Relaxed structures: Ba2ZrFeO6

In Ba2ZrFeO6, every Ba atom was replaced by Ca, Sr or Pb. Each began in the structure of Ba2ZrFeO6, and the atoms and the lattice relaxed within its symmetry.

Ba2ZrFeO6 (Fm-3m), spin-polarized, relaxed in PBE (Quantum ESPRESSO) (doubtful):
{"group": "Fm-3m", "cell": {"a": 8.194}, "sites": [["Ba", "8c", 0.25, 0.25, 0.25], ["Fe", "4a", 0, 0, 0], ["O", "24e", 0, 0, 0.2425], ["Zr", "4b", 0, 0, 0.5]]}

Ca2ZrFeO6 (Fm-3m), held on the lattice of Ba2ZrFeO6, spin-polarized, relaxed in PBE (Quantum ESPRESSO) (doubtful):
{"group": "Fm-3m", "cell": {"a": 8.195}, "sites": [["Ca", "8c", 0.25, 0.25, 0.25], ["Fe", "4a", 0, 0, 0], ["O", "24e", 0, 0, 0.2423], ["Zr", "4b", 0, 0, 0.5]]}
